Computed properties of NaLiI2O6 (Pc)

The starting structure is that of LiIO3 (Pna2_1), with half of the Li replaced by Na in one ordered arrangement.

We optimised the atoms and lattice with plane-wave PBEsol in Quantum ESPRESSO, keeping the symmetry. We then ran the hybrid HSE06 (VASP) on the result.

Computing times, on virtual CPUs of a shared server
Method | k-points | One run
PBEsol (Quantum ESPRESSO) | 5×2×3 | 4.3 min on 8 CPUs
r2SCAN (GPAW) | 5×2×3 | not given
HSE06 (VASP) | 3×1×2 | not given
One run is the wall time to compute the 20-atom cell from scratch, at fixed geometry with those k-points, plus any analysis of its bands, orbitals and charges, which differs between methods.

Spin-orbit coupling is left out of the properties listed below, though the crystal holds I. The formation energy's elemental references include the I2 molecule.

The crystal is monoclinic (Pc). Its primitive cell in extended XYZ format, in Å:
20
Lattice="5.5346 0 0.1834 0 10.282 0 -5.3369 0 5.7364" pbc="T T T"
Li -0.124 7.054 0.493
Li -2.792 3.228 3.361
O 2.361 1.51 2.811
O 4.659 1.066 0.915
O -0.307 8.772 5.679
O -3.715 3.946 4.946
O 1.991 9.216 3.783
O -0.976 3.873 3.353
O -0.722 0.613 3.919
O 1.947 9.669 1.05
O 1.579 4.139 2.043
O -1.089 6.143 4.911
O 1.693 6.409 0.485
O -1.046 6.336 2.078
Na 0.195 2.133 2.385
Na -2.474 8.149 5.253
I 2.973 10.101 2.504
I -0.174 5.496 3.442
I 2.494 4.786 0.574
I 0.305 0.181 5.372

Property | PBEsol | HSE06
Band gap (eV) | 2.25 | 3.44
Formation energy (eV/atom) | −1.016 | n/a
Volume per atom (Å³) | 16.83 | n/a
Harmonic-mean electron mass (m_e) | 0.812 | n/a

In PBEsol the gap is nearly direct; the valence edge is mainly O p; the conduction edge is mainly I p and O p. The machine-learned potential MACE-MPA-0 disagrees on the volume per atom, giving 18.57 Å³. Local-orbital PBE+D4 in the program CP2K has no result, as its relaxation didn't settle in 14 steps. Local-orbital PBE+D3 in the program SIESTA has no result, as its relaxation didn't settle in 14 steps.

At 0 K, the machine-learned potential MACE-MPA-0 finds it unstable against strain.